Relaxed structures: ScGa3Al3N7

In ScGa3Al3N7, a fraction x of the Ga atoms was replaced by In. Every composition used one cell of 14 atoms with 3 of these sites, and the atoms and the lattice relaxed.

ScInGa2Al3N7 (Cm), relaxed in PBEsol (Quantum ESPRESSO):
{"group": "Cm", "cell": {"a": 10.646, "b": 3.216, "c": 9.749, "beta": 95.51}, "sites": [["Al", "2a", 0.283, 0, 0.159], ["Al", "2a", 0.3584, 0.5, 0.4285], ["Al", "2a", 0.4301, 0, 0.6973], ["Ga", "2a", 0.0699, 0.5, 0.2953], ["Ga", "2a", 0.1455, 0, 0.5664], ["In", "2a", 0.4972, 0.5, 0.0032], ["N", "2a", 0.029, 0.5, 0.8681], ["N", "2a", 0.1115, 0, 0.1949], ["N", "2a", 0.1846, 0.5, 0.4635], ["N", "2a", 0.2598, 0, 0.7352], ["N", "2a", 0.3069, 0.5, 0.0581], ["N", "2a", 0.3899, 0, 0.3288], ["N", "2a", 0.4649, 0.5, 0.5981], ["Sc", "2a", 0.2192, 0.5, 0.8535]]}

ScIn2GaAl3N7 (Cm), relaxed in PBEsol (Quantum ESPRESSO):
{"group": "Cm", "cell": {"a": 10.871, "b": 3.26, "c": 9.825, "beta": 95.44}, "sites": [["Al", "2a", 0.2856, 0, 0.1601], ["Al", "2a", 0.3609, 0.5, 0.4237], ["Al", "2a", 0.4247, 0, 0.703], ["Ga", "2a", 0.0718, 0.5, 0.2852], ["In", "2a", 0.1431, 0, 0.5683], ["In", "2a", 0.4952, 0.5, 0.0004], ["N", "2a", 0.0288, 0.5, 0.8681], ["N", "2a", 0.1137, 0, 0.1873], ["N", "2a", 0.1898, 0.5, 0.4457], ["N", "2a", 0.2627, 0, 0.7535], ["N", "2a", 0.3105, 0.5, 0.0627], ["N", "2a", 0.3959, 0, 0.3266], ["N", "2a", 0.4498, 0.5, 0.6016], ["Sc", "2a", 0.2174, 0.5, 0.8638]]}

ScIn3Al3N7 (Cm), relaxed in PBEsol (Quantum ESPRESSO):
{"group": "Cm", "cell": {"a": 11.109, "b": 3.305, "c": 9.881, "beta": 95.21}, "sites": [["Al", "2a", 0.2892, 0, 0.1547], ["Al", "2a", 0.3538, 0.5, 0.4291], ["Al", "2a", 0.4236, 0, 0.7019], ["In", "2a", 0.0686, 0.5, 0.2845], ["In", "2a", 0.1408, 0, 0.5808], ["In", "2a", 0.4966, 0.5, 0.9885], ["N", "2a", 0.0327, 0.5, 0.8601], ["N", "2a", 0.1204, 0, 0.1669], ["N", "2a", 0.1899, 0.5, 0.4633], ["N", "2a", 0.2664, 0, 0.76], ["N", "2a", 0.3196, 0.5, 0.0609], ["N", "2a", 0.3805, 0, 0.3304], ["N", "2a", 0.4481, 0.5, 0.6022], ["Sc", "2a", 0.2198, 0.5, 0.8667]]}
